Relaxed structures: TiAlNb5Ru7

A uniaxial stress strained TiAlNb5Ru7 along [010]. Positive strain is tensile. Indices refer to the conventional cell of the ordered crystal (Amm2). The atoms and the rest of the lattice relaxed, so that the only stress is the imposed one.

TiAlNb5Ru7 (Amm2), +1% uniaxial strain along [010], relaxed in PBE:
{"group": "Amm2", "cell": {"a": 3.082, "b": 4.464, "c": 31.59}, "sites": [["Al", "2a", 0, 0, 0.5729], ["Nb", "2a", 0, 0, 0.0056], ["Nb", "2a", 0, 0, 0.2821], ["Nb", "2a", 0, 0, 0.4286], ["Nb", "2a", 0, 0, 0.7111], ["Nb", "2a", 0, 0, 0.8612], ["Ru", "2b", 0.5, 0, 0.0732], ["Ru", "2b", 0.5, 0, 0.2089], ["Ru", "2b", 0.5, 0, 0.3504], ["Ru", "2b", 0.5, 0, 0.5036], ["Ru", "2b", 0.5, 0, 0.6411], ["Ru", "2b", 0.5, 0, 0.7849], ["Ru", "2b", 0.5, 0, 0.9369], ["Ti", "2a", 0, 0, 0.1394]]}

TiAlNb5Ru7 (Amm2), +2% uniaxial strain along [010], relaxed in PBE:
{"group": "Amm2", "cell": {"a": 3.076, "b": 4.508, "c": 31.441}, "sites": [["Al", "2a", 0, 0, 0.5728], ["Nb", "2a", 0, 0, 0.0055], ["Nb", "2a", 0, 0, 0.2823], ["Nb", "2a", 0, 0, 0.4285], ["Nb", "2a", 0, 0, 0.7112], ["Nb", "2a", 0, 0, 0.8611], ["Ru", "2b", 0.5, 0, 0.0733], ["Ru", "2b", 0.5, 0, 0.2092], ["Ru", "2b", 0.5, 0, 0.3506], ["Ru", "2b", 0.5, 0, 0.5034], ["Ru", "2b", 0.5, 0, 0.6411], ["Ru", "2b", 0.5, 0, 0.7847], ["Ru", "2b", 0.5, 0, 0.9368], ["Ti", "2a", 0, 0, 0.1396]]}

TiAlNb5Ru7 (Amm2), +3% uniaxial strain along [010], relaxed in PBE:
{"group": "Amm2", "cell": {"a": 3.07, "b": 4.552, "c": 31.293}, "sites": [["Al", "2a", 0, 0, 0.5727], ["Nb", "2a", 0, 0, 0.0053], ["Nb", "2a", 0, 0, 0.2825], ["Nb", "2a", 0, 0, 0.4285], ["Nb", "2a", 0, 0, 0.7113], ["Nb", "2a", 0, 0, 0.8609], ["Ru", "2b", 0.5, 0, 0.0733], ["Ru", "2b", 0.5, 0, 0.2094], ["Ru", "2b", 0.5, 0, 0.3508], ["Ru", "2b", 0.5, 0, 0.5033], ["Ru", "2b", 0.5, 0, 0.6412], ["Ru", "2b", 0.5, 0, 0.7846], ["Ru", "2b", 0.5, 0, 0.9365], ["Ti", "2a", 0, 0, 0.1398]]}

TiAlNb5Ru7 (Amm2), +3% uniaxial strain along [010], other dimensions held, relaxed in PBE:
{"group": "Amm2", "cell": {"a": 3.089, "b": 4.552, "c": 31.738}, "sites": [["Al", "2a", 0, 0, 0.5728], ["Nb", "2a", 0, 0, 0.0055], ["Nb", "2a", 0, 0, 0.2824], ["Nb", "2a", 0, 0, 0.4286], ["Nb", "2a", 0, 0, 0.711], ["Nb", "2a", 0, 0, 0.8611], ["Ru", "2b", 0.5, 0, 0.0733], ["Ru", "2b", 0.5, 0, 0.2095], ["Ru", "2b", 0.5, 0, 0.3499], ["Ru", "2b", 0.5, 0, 0.5034], ["Ru", "2b", 0.5, 0, 0.6414], ["Ru", "2b", 0.5, 0, 0.784], ["Ru", "2b", 0.5, 0, 0.9371], ["Ti", "2a", 0, 0, 0.1397]]}
